Computed properties of Ge2CuS3 (P-3m1)

Ge2CuS3 was built from Cd2SnO3 (P-3m1; itself made from MgZn2O3 by substitution) by replacing O by S, then replacing Cd by Ge, then replacing Sn by Cu.

Method
VASP relaxed the cell in r2SCAN, with PBE PAW potentials (S, Cu, Ge_d), a 500 eV cutoff, Gaussian smearing of 0.1 eV. A copy was also relaxed with PBEsol (VASP), the machine-learned potential PET-OMAD-S and LAK (VASP).

Computing times, on virtual CPUs of a shared AMD EPYC server
Method | k-points | One run
r2SCAN (VASP) | 12×12×4 | not given
r2SCAN (GPAW) | 12×12×4 | 1.7 min on 6 CPUs
PBEsol (VASP) | 12×12×4 | not given
LAK (VASP) | 12×12×4 | not given
HSE06 (VASP) | 12×12×4 | not given
PET-OMAD-S | n/a | under 1 s on 1 CPU
One run is the wall time to compute the 6-atom cell from scratch, at fixed geometry with those k-points, plus any analysis of its bands, orbitals and charges, which differs between methods. HSE06 (VASP) takes its exact exchange from every second k-point along each axis.

The formation energy's elemental references include the S8 molecule. The density of states is a broadened average over interpolated bands, and can be 20% or more from the value at the Fermi level itself.

Structure
{"space_group": "P-3m1 (No. 164)", "abc_angstrom": [3.658, 3.658, 8.914], "angles": [90, 90, 120], "sites": [["S", "2d", 0.3333, 0.6667, 0.1529], ["S", "1b", 0, 0, 0.5], ["Ge", "2d", 0.6667, 0.3333, 0.3204], ["Cu", "1a", 0, 0, 0]]}

Properties
Formation energy (eV/atom): r2SCAN gives −0.173, PBEsol gives −0.244, PET-OMAD-S gives −0.249, LAK gives −0.123
Volume per atom (Å³): r2SCAN gives 17.22, PBEsol gives 16.72, PET-OMAD-S gives 16.75, LAK gives 18.32
Bulk modulus (GPa): PET-OMAD-S gives 87
Density of states at E_F (states/eV per atom): r2SCAN gives 0.37, PBEsol gives 0.36, LAK gives 0.42
Highest phonon at Γ (cm⁻¹): PET-OMAD-S gives 285

It has no band gap in r2SCAN, and the states at the Fermi level are mainly S p and Cu d. It has none in HSE06 either. Local-orbital LDA in the program SIESTA disagrees on the formation energy, giving −0.380 eV/atom.

Stability
At 0 K, local-orbital LDA in the program SIESTA finds no imaginary vibration at the zone centre.